Relaxed structures: GeSiN2O

Biaxial strain was applied to GeSiN2O in the (100) plane. Positive strain is tensile. Indices refer to the conventional cell of the ordered crystal (P21). The atoms and the rest of the lattice relaxed, so that the only stress is the imposed one.

GeSiN2O (P21), -3% biaxial strain in the (100) plane, relaxed in PBE (VASP):
{"group": "P2_1", "cell": {"a": 5.266, "b": 4.876, "c": 5.466, "beta": 116.1}, "sites": [["Ge", "2a", 0.181, 0.6848, 0.0222], ["N", "2a", 0.1767, 0.3199, 0.0868], ["N", "2a", 0.4285, 0.8397, 0.3488], ["O", "2a", 0.2642, 0.7657, 0.7495], ["Si", "2a", 0.4846, 0.1859, 0.3378]]}

GeSiN2O (P21), -1.5% biaxial strain in the (100) plane, relaxed in PBE (VASP):
{"group": "P2_1", "cell": {"a": 5.348, "b": 4.951, "c": 5.438, "beta": 116.3}, "sites": [["Ge", "2a", 0.1794, 0.6841, 0.0242], ["N", "2a", 0.1725, 0.324, 0.0914], ["N", "2a", 0.4236, 0.8436, 0.3499], ["O", "2a", 0.2759, 0.7588, 0.7587], ["Si", "2a", 0.4799, 0.1854, 0.335]]}

GeSiN2O (P21), +3% biaxial strain in the (100) plane, relaxed in PBE (VASP):
{"group": "P2_1", "cell": {"a": 5.346, "b": 5.178, "c": 5.592, "beta": 117.38}, "sites": [["Ge", "2a", 0.0268, 0.3158, 0.1737], ["N", "2a", 0.1003, 0.666, 0.1641], ["N", "2a", 0.3531, 0.1436, 0.4102], ["O", "2a", 0.2204, 0.7649, 0.699], ["Si", "2a", 0.3279, 0.8137, 0.4704]]}

GeSiN2O (P21), +3% biaxial strain in the (100) plane, other dimensions held, relaxed in PBE (VASP):
{"group": "P2_1", "cell": {"a": 5.443, "b": 5.178, "c": 5.592, "beta": 117.37}, "sites": [["Ge", "2a", 0.0294, 0.3149, 0.1765], ["N", "2a", 0.1047, 0.6645, 0.1632], ["N", "2a", 0.3556, 0.1435, 0.4079], ["O", "2a", 0.212, 0.7677, 0.6918], ["Si", "2a", 0.3286, 0.8133, 0.4701]]}
